Trigonal SiZrCN from first principles

SiZrCN was built from AlZrCN (R3m; itself made from VTiCN by substitution) by replacing Al by Si.

Method
Structure relaxed by r2SCAN in our DFT code. Relaxed separately: the hybrid HSE06 (our DFT code).

Computing times, on virtual CPUs of a shared AMD EPYC server
Method | k-points | One run
r2SCAN (our DFT code) | 14×14×14 | 58 s on 1 CPU
r2SCAN (VASP) | 14×14×14 | not given
r2SCAN+rVV10 (our DFT code) | 14×14×14 | 39 s on 1 CPU
OFR2 (VASP) | 14×14×14 | not given
HSE06 (our DFT code) | 13×13×13 | 44 s on 6 CPUs
RPA@r2SCAN (VASP) | n/a | not given
One run is the wall time to compute the 4-atom cell from scratch, at fixed geometry with those k-points, plus any analysis of its bands, orbitals and charges, which differs between methods. The RPA's time for a cell covers about twenty starts of its program, on the primitive cell and several k-meshes, which count as one run.

A machine-learned potential finds that this structure, once disturbed, distorts and gains at least 370 meV per atom. The formation energy's elemental references include diamond-cubic C. HSE06 tends to make a metal's bands too wide and its moments too large, so a GGA is often nearer to measurement.

Structure
{"space_group": "R3m (No. 160, hexagonal axes)", "abc_angstrom": [3.02, 3.02, 15.568], "angles": [90, 90, 120], "sites": [["C", "3a", 0, 0, 0.0177], ["N", "3a", 0, 0, 0.4879], ["Si", "3a", 0, 0, 0.7435], ["Zr", "3a", 0, 0, 0.2509]]}

Properties
Property | Method and value
Formation energy (eV/atom) | r2SCAN gives −0.486, HSE06 gives −0.425
Volume per atom (Å³) | r2SCAN gives 10.25, HSE06 gives 10.09

It has no band gap in r2SCAN, and the states at the Fermi level are mainly Zr d. It has none in HSE06 either. The machine-learned potential MACE-MPA-0 disagrees on the volume per atom, giving 10.97 Å³.

Stability
At 0 K, PBEsol in our DFT code finds it unstable against strain. The RPA's numerical error is about 5 meV per atom in a crystal with a clear gap and 15 in one without, or at times three times that, so it doesn't resolve smaller differences. In RPA@r2SCAN (VASP), at the r2SCAN geometry, this crystal's formation energy from the elements is −0.457 eV/atom.